Relaxed structures: TaAs2

One point defect at a time was put into TaAs2: As vacancy (6-fold site); As vacancy (8-fold site); Ta-on-As antisite (8-fold site). The perfect cell has 36 atoms. Its lattice was held, and the atoms relaxed.

TaAs2 (C2/m), relaxed in r2SCAN+D3(BJ):
{"group": "C2/m", "cell": {"a": 9.323, "b": 3.393, "c": 7.757, "beta": 119.74}, "sites": [["As", "4i", 0.0947, 0.5, 0.8935], ["As", "4i", 0.1393, 0, 0.5277], ["Ta", "4i", 0.1573, 0, 0.196]]}

A neutral As vacancy (6-fold site) in TaAs2 (C2/m), 36-atom cell, relaxed in r2SCAN:
35
Lattice="0.8101 5.1228 6.7739 0.8101 -5.1228 6.7739 9.3659 0 0.0016" pbc="T T T"
As 3.38 0 0.697
Ta 0.715 0 1.306
As 1.484 -1.66 3.213
As 6.394 0 3.182
As 1.484 1.66 3.213
As 3.951 -1.658 3.576
As 3.951 1.658 3.576
Ta 4.775 -3.406 5.44
Ta 4.775 3.406 5.44
Ta 9.465 -1.757 5.485
Ta 4.787 0 5.454
Ta 9.465 1.757 5.485
As 6.793 -1.714 6.048
As 6.793 1.714 6.048
As 2.115 -3.413 6.059
As 2.106 0 6.062
As 2.115 3.413 6.059
As 8.885 -3.439 7.518
As 4.196 -1.716 7.495
As 8.86 0 7.454
As 4.196 1.716 7.495
As 8.885 3.439 7.518
Ta 6.216 -3.435 8.105
Ta 1.517 -1.721 8.095
Ta 6.204 0 8.103
Ta 1.517 1.721 8.095
Ta 6.216 3.435 8.105
As 7.025 -1.717 9.967
As 2.35 0 9.963
As 7.025 1.717 9.967
As 9.428 -1.755 10.357
As 4.745 0 10.352
As 9.428 1.755 10.357
Ta 10.274 0 12.204
As 7.598 0 12.821

A neutral As vacancy (6-fold site) in TaAs2 (C2/m), 36-atom cell, relaxed in PBEsol:
35
Lattice="0.8191 5.0563 6.732 0.8191 -5.0563 6.732 9.3311 0 0.0183" pbc="T T T"
As 3.353 0 0.721
Ta 0.708 0 1.306
As 1.492 -1.633 3.2
As 6.373 0 3.181
As 1.492 1.633 3.2
As 3.955 -1.637 3.557
As 3.955 1.637 3.557
Ta 4.768 -3.363 5.421
Ta 4.778 0 5.437
Ta 4.768 3.363 5.421
Ta 9.436 -1.711 5.458
Ta 9.436 1.711 5.458
As 2.124 -3.369 6.006
As 6.787 -1.688 5.997
As 2.125 0 6.009
As 6.787 1.688 5.997
As 2.124 3.369 6.006
As 8.851 -3.387 7.496
As 4.183 -1.694 7.476
As 8.834 0 7.45
As 4.183 1.694 7.476
As 8.851 3.387 7.496
Ta 1.524 -1.696 8.039
Ta 1.524 1.696 8.039
Ta 6.207 -3.388 8.057
Ta 6.195 0 8.055
Ta 6.207 3.388 8.057
As 7.012 -1.693 9.92
As 2.353 0 9.913
As 7.012 1.693 9.92
As 9.419 -1.729 10.304
As 4.753 0 10.291
As 9.419 1.729 10.304
Ta 10.255 0 12.156
As 7.6 0 12.734

A neutral As vacancy (6-fold site) in TaAs2 (C2/m), 36-atom cell, relaxed in r2SCAN+D3(BJ):
35
Lattice="0.8093 5.0899 6.7363 0.8093 -5.0899 6.7363 9.3228 0 0.0057" pbc="T T T"
As 3.359 0 0.704
Ta 0.707 0 1.306
As 1.485 -1.651 3.196
As 6.4 0 3.172
As 1.485 1.651 3.196
As 3.934 -1.649 3.556
As 3.934 1.649 3.556
Ta 4.753 -3.385 5.413
Ta 4.768 0 5.424
Ta 4.753 3.385 5.413
Ta 9.419 -1.738 5.452
Ta 9.419 1.738 5.452
As 2.108 -3.392 6.02
As 6.765 -1.702 6.009
As 2.102 0 6.021
As 6.765 1.702 6.009
As 2.108 3.392 6.02
As 8.818 0 7.425
As 8.842 -3.413 7.485
As 4.176 -1.705 7.461
As 4.176 1.705 7.461
As 8.842 3.413 7.485
Ta 1.513 -1.709 8.05
Ta 1.513 1.709 8.05
Ta 6.194 -3.414 8.064
Ta 6.179 0 8.06
Ta 6.194 3.414 8.064
As 6.997 -1.706 9.916
As 2.345 0 9.91
As 6.997 1.706 9.916
As 9.386 -1.743 10.301
As 4.725 0 10.295
As 9.386 1.743 10.301
Ta 10.229 0 12.141
As 7.571 0 12.746

A neutral As vacancy (8-fold site) in TaAs2 (C2/m), 36-atom cell, relaxed in r2SCAN:
35
Lattice="0.8101 5.1228 6.7739 0.8101 -5.1228 6.7739 9.3659 0 0.0016" pbc="T T T"
Ta 0.693 0 1.309
As 1.559 -1.695 3.174
As 6.216 0 3.162
As 1.559 1.695 3.174
As 3.96 -1.678 3.546
As 3.96 1.678 3.546
As 8.626 0 3.562
Ta 4.767 -3.349 5.434
Ta 9.482 -1.707 5.438
Ta 9.482 1.707 5.438
Ta 4.767 3.349 5.434
Ta 4.785 0 5.452
As 6.804 -1.687 6.044
As 6.804 1.687 6.044
As 2.132 -3.439 6.089
As 2.114 0 6.065
As 2.132 3.439 6.089
As 8.882 -3.397 7.499
As 4.192 -1.762 7.485
As 8.878 0 7.484
As 4.192 1.762 7.485
As 8.882 3.397 7.499
Ta 6.245 -3.338 8.091
Ta 1.52 -1.705 8.109
Ta 6.191 0 8.104
Ta 1.52 1.705 8.109
Ta 6.245 3.338 8.091
As 7.045 -1.701 9.984
As 2.352 0 9.993
As 7.045 1.701 9.984
As 9.442 -1.698 10.361
As 4.758 0 10.377
As 9.442 1.698 10.361
Ta 10.234 0 12.235
As 7.461 0 12.902

A neutral As vacancy (8-fold site) in TaAs2 (C2/m), 36-atom cell, relaxed in PBEsol:
35
Lattice="0.8191 5.0563 6.732 0.8191 -5.0563 6.732 9.3311 0 0.0183" pbc="T T T"
Ta 0.714 0 1.289
As 1.555 -1.674 3.163
As 6.198 0 3.164
As 1.555 1.674 3.163
As 3.96 -1.662 3.536
As 8.613 0 3.546
As 3.96 1.662 3.536
Ta 4.759 -3.321 5.423
Ta 9.454 -1.685 5.426
Ta 4.778 0 5.436
Ta 9.454 1.685 5.426
Ta 4.759 3.321 5.423
As 2.135 -3.385 6.024
As 6.798 -1.669 6
As 2.127 0 6.012
As 6.798 1.669 6
As 2.135 3.385 6.024
As 8.854 -3.355 7.49
As 4.18 -1.739 7.468
As 8.844 0 7.472
As 4.18 1.739 7.468
As 8.854 3.355 7.49
Ta 6.23 -3.317 8.042
Ta 6.23 3.317 8.042
Ta 1.527 -1.681 8.056
Ta 6.181 0 8.059
Ta 1.527 1.681 8.056
As 7.023 -1.683 9.936
As 2.352 0 9.938
As 7.023 1.683 9.936
As 9.426 -1.678 10.306
As 4.766 0 10.313
As 9.426 1.678 10.306
Ta 10.216 0 12.183
As 7.495 0 12.794

A neutral As vacancy (8-fold site) in TaAs2 (C2/m), 36-atom cell, relaxed in r2SCAN+D3(BJ):
35
Lattice="0.8093 5.0899 6.7363 0.8093 -5.0899 6.7363 9.3228 0 0.0057" pbc="T T T"
Ta 0.702 0 1.299
As 6.191 0 3.147
As 1.557 -1.685 3.159
As 1.557 1.685 3.159
As 3.941 -1.669 3.527
As 8.588 0 3.543
As 3.941 1.669 3.527
Ta 4.747 -3.333 5.41
Ta 9.439 -1.697 5.412
Ta 4.764 0 5.424
Ta 9.439 1.697 5.412
Ta 4.747 3.333 5.41
As 2.127 -3.416 6.048
As 6.778 -1.677 6.007
As 2.109 0 6.024
As 6.778 1.677 6.007
As 2.127 3.416 6.048
As 8.842 -3.376 7.469
As 4.172 -1.75 7.453
As 8.835 0 7.452
As 4.172 1.75 7.453
As 8.842 3.376 7.469
Ta 6.217 -3.32 8.048
Ta 6.217 3.32 8.048
Ta 1.517 -1.693 8.064
Ta 6.165 0 8.062
Ta 1.517 1.693 8.064
As 7.017 -1.69 9.933
As 2.347 0 9.941
As 7.017 1.69 9.933
As 9.4 -1.686 10.305
As 4.738 0 10.319
As 9.4 1.686 10.305
Ta 10.191 0 12.174
As 7.443 0 12.823

A neutral Ta-on-As antisite (8-fold site) in TaAs2 (C2/m), 36-atom cell, relaxed in r2SCAN:
36
Lattice="0.8101 5.1228 6.7739 0.8101 -5.1228 6.7739 9.3659 0 0.0016" pbc="T T T"
Ta 3.307 0 1.061
Ta 0.535 0 1.361
As 1.543 -1.7 3.14
As 1.543 1.7 3.14
As 6.229 0 3.18
As 3.95 -1.669 3.505
As 3.95 1.669 3.505
As 8.591 0 3.624
Ta 4.786 -3.421 5.443
Ta 9.487 -1.702 5.436
Ta 4.778 0 5.417
Ta 9.487 1.702 5.436
Ta 4.786 3.421 5.443
As 6.796 -1.674 6.017
As 2.112 0 6.047
As 6.796 1.674 6.017
As 2.182 -3.502 6.127
As 2.182 3.502 6.127
As 8.864 -3.393 7.455
As 4.199 -1.71 7.477
As 8.878 0 7.475
As 4.199 1.71 7.477
As 8.864 3.393 7.455
Ta 6.281 -3.332 8.091
Ta 1.521 -1.701 8.089
Ta 6.2 0 8.087
Ta 1.521 1.701 8.089
Ta 6.281 3.332 8.091
As 7.058 -1.67 9.987
As 2.352 0 9.971
As 7.058 1.67 9.987
As 9.455 -1.699 10.349
As 4.757 0 10.343
As 9.455 1.699 10.349
Ta 10.273 0 12.21
As 7.493 0 12.884

A neutral Ta-on-As antisite (8-fold site) in TaAs2 (C2/m), 36-atom cell, relaxed in PBEsol:
36
Lattice="0.8191 5.0563 6.732 0.8191 -5.0563 6.732 9.3311 0 0.0183" pbc="T T T"
Ta 3.293 0 1.049
Ta 0.542 0 1.345
As 1.539 -1.677 3.127
As 1.539 1.677 3.127
As 6.208 0 3.173
As 3.952 -1.651 3.495
As 3.952 1.651 3.495
As 8.572 0 3.614
Ta 4.774 -3.374 5.42
Ta 9.464 -1.683 5.423
Ta 4.773 0 5.4
Ta 9.464 1.683 5.423
Ta 4.774 3.374 5.42
As 6.794 -1.654 5.973
As 2.128 0 5.995
As 6.794 1.654 5.973
As 2.183 -3.451 6.066
As 2.183 3.451 6.066
As 8.834 -3.348 7.445
As 8.834 3.348 7.445
As 4.183 -1.691 7.46
As 8.848 0 7.462
As 4.183 1.691 7.46
Ta 6.271 -3.292 8.047
Ta 1.531 -1.679 8.035
Ta 6.193 0 8.043
Ta 1.531 1.679 8.035
Ta 6.271 3.292 8.047
As 7.043 -1.649 9.939
As 2.354 0 9.916
As 7.043 1.649 9.939
As 9.443 -1.679 10.297
As 4.762 0 10.283
As 9.443 1.679 10.297
Ta 10.249 0 12.156
As 7.506 0 12.79

A neutral Ta-on-As antisite (8-fold site) in TaAs2 (C2/m), 36-atom cell, relaxed in r2SCAN+D3(BJ):
36
Lattice="0.8093 5.0899 6.7363 0.8093 -5.0899 6.7363 9.3228 0 0.0057" pbc="T T T"
Ta 3.287 0 1.071
Ta 0.532 0 1.353
As 1.538 -1.689 3.125
As 1.538 1.689 3.125
As 6.202 0 3.165
As 3.932 -1.66 3.488
As 3.932 1.66 3.488
As 8.55 0 3.607
Ta 4.765 -3.398 5.413
Ta 9.446 -1.692 5.409
Ta 4.758 0 5.39
Ta 9.446 1.692 5.409
Ta 4.765 3.398 5.413
As 6.772 -1.665 5.979
As 2.109 0 6.007
As 6.772 1.665 5.979
As 2.175 -3.479 6.085
As 2.175 3.479 6.085
As 8.823 -3.37 7.423
As 4.18 -1.7 7.444
As 8.838 0 7.443
As 4.18 1.7 7.444
As 8.823 3.37 7.423
Ta 6.257 -3.311 8.048
Ta 1.52 -1.69 8.044
Ta 6.177 0 8.044
Ta 1.52 1.69 8.044
Ta 6.257 3.311 8.048
As 7.032 -1.659 9.935
As 2.347 0 9.917
As 7.032 1.659 9.935
As 9.414 -1.688 10.293
As 4.738 0 10.285
As 9.414 1.688 10.293
Ta 10.229 0 12.145
As 7.472 0 12.808
